Relaxed structures: SnSi2Ge3

In SnSi2Ge3, one Ge atom in 12 (site 1 of 3) was replaced by Sb or Bi. All runs used one cell of 24 atoms, in which the atoms and the lattice relaxed.

SnSi2Ge3 (P3m1), relaxed in PBEsol (GPAW):
{"group": "P3m1", "cell": {"a": 4.054, "c": 9.98}, "sites": [["Ge", "1a", 0, 0, 0.4332], ["Ge", "1c", "2/3", "1/3", 0.7476], ["Ge", "1c", "2/3", "1/3", 0.9955], ["Si", "1a", 0, 0, 0.6727], ["Si", "1b", "1/3", "2/3", 0.0709], ["Sn", "1b", "1/3", "2/3", 0.3301]]}

Sb substituting for Ge (site 1 of 3) in SnSi2Ge3 (P3m1), 1 in 12, relaxed in PBEsol (GPAW):
{"group": "P3m1", "cell": {"a": 8.18, "c": 10.008}, "sites": [["Ge", "1a", 0, 0, 0.2693], ["Ge", "1c", "2/3", "1/3", 0.5622], ["Ge", "3d", 0.003, 0.5015, 0.0062], ["Ge", "3d", 0.1676, 0.3351, 0.5688], ["Ge", "3d", 0.5001, 0.0002, 0.2535], ["Sb", "1a", 0, 0, 0.0029], ["Si", "1b", "1/3", "2/3", 0.9296], ["Si", "1c", "2/3", "1/3", 0.3237], ["Si", "3d", 0.1687, 0.3374, 0.329], ["Si", "3d", 0.3551, 0.1776, 0.9238], ["Sn", "1b", "1/3", "2/3", 0.6716], ["Sn", "3d", 0.3357, 0.1679, 0.6656]]}

Bi substituting for Ge (site 1 of 3) in SnSi2Ge3 (P3m1), 1 in 12, relaxed in PBEsol (GPAW):
{"group": "P3m1", "cell": {"a": 8.203, "c": 10.052}, "sites": [["Bi", "1a", 0, 0, 0.0019], ["Ge", "1a", 0, 0, 0.2754], ["Ge", "1c", "2/3", "1/3", 0.5579], ["Ge", "3d", 0.0004, 0.5002, 0.2533], ["Ge", "3d", 0.0024, 0.5012, 0.0063], ["Ge", "3d", 0.1681, 0.3361, 0.5706], ["Si", "1b", "1/3", "2/3", 0.9305], ["Si", "1c", "2/3", "1/3", 0.3212], ["Si", "3d", 0.1688, 0.3377, 0.3314], ["Si", "3d", 0.3643, 0.1822, 0.9209], ["Sn", "1b", "1/3", "2/3", 0.6738], ["Sn", "3d", 0.3382, 0.1691, 0.6641]]}
